Crystal record: EuTl3Sb2As (P63/mmc)

The starting structure is that of CeCd3As3 (Ama2), with Ce replaced by Eu, Cd replaced by Tl, and the As on one of its sites replaced by Sb.

Method
VASP relaxed the atoms and the lattice in PBE+U, with PBE PAW potentials (As, Sb, Eu, Tl_d), a 520 eV cutoff, Gaussian smearing of 0.1 eV, U = 6 eV on Eu f and 1×6×6 k-points along the computed cell's own vectors. The spins are collinear and spin–orbit coupling is left out, so no moment has an orbital part. An atom's moment is the part within a sphere round it, so the atoms' moments needn't add up to the cell's. In a test, a search of spin orders like the one below ended with antiparallel spins for three in four known antiferromagnets, and with parallel ones for seven in eight ferromagnets.

Computing times, on virtual CPUs of a shared Intel Xeon server
Method | k-points | Work | Runs | Total CPU time
PBE+U (VASP) | 1×6×6 | 1 cell of 14 atoms, relaxed | 7 | 31 h
A total includes any relaxation, mostly from another method's geometry, and further runs for band edges, spin states, other properties or references, whose cells and meshes can differ.

A machine-learned potential finds that the relaxed structure, once disturbed, distorts and gains about 37 meV per atom or more. The PBE+U formation energy is against the pure elements, each relaxed by the same method, and has no fitted corrections. In a test on known compounds, such values lay typically 0.05 eV per atom from measured enthalpies, and over 0.18 in one case of ten. It doesn't show whether the crystal is stable against other compounds.

Results
Net spin moment of the 14-atom cell: PBE+U gives 14.54 μB
Formation energy: PBE+U gives −0.153 eV/atom
Volume: PBE+U gives 35.20 Å³ per atom

In PBE+U the state given has parallel spins, and no gap or one of under 0.1 eV. Its spins started with sizes of 7 μB on Eu. The crystal was first relaxed from a start with parallel spins, and two other patterns of signs were then tried at that geometry. The first state is the one given. The nearest other had antiparallel spins that cancel, and lay 3 meV per atom of Eu above it. So small a difference leaves the true order open. The relaxation kept the symmetry of the atoms and their starting spins. Any distortions of under 0.02 Å were then averaged out. The crystal started in the space group Ama2 and ended in P63/mmc.

Structure
The crystal is hexagonal (P63/mmc). Its 14-atom cell in JSON:
{"lattice_angstrom": [[23.6805, 0.0, 0.0], [0.0, 4.2453, 2.451], [0.0, -4.2453, 2.451]], "species": ["As", "As", "Sb", "Sb", "Sb", "Sb", "Eu", "Eu", "Tl", "Tl", "Tl", "Tl", "Tl", "Tl"], "fractional": [[0.75, 0.3477, 0.681], [0.25, 0.681, 0.3477], [0.5779, 0.681, 0.3477], [0.4221, 0.3477, 0.681], [0.0779, 0.3477, 0.681], [0.9221, 0.681, 0.3477], [0.5, 0.0143, 0.0143], [0.0, 0.0143, 0.0143], [0.1281, 0.681, 0.3477], [0.8719, 0.3477, 0.681], [0.6281, 0.3477, 0.681], [0.3719, 0.681, 0.3477], [0.75, 0.681, 0.3477], [0.25, 0.3477, 0.681]]}

Spin moments in μB, in the same order of atoms:
PBE+U: 0.00 0.00 0.02 0.02 0.02 0.02 6.76 6.76 0.01 0.01 0.01 0.01 0.00 0.00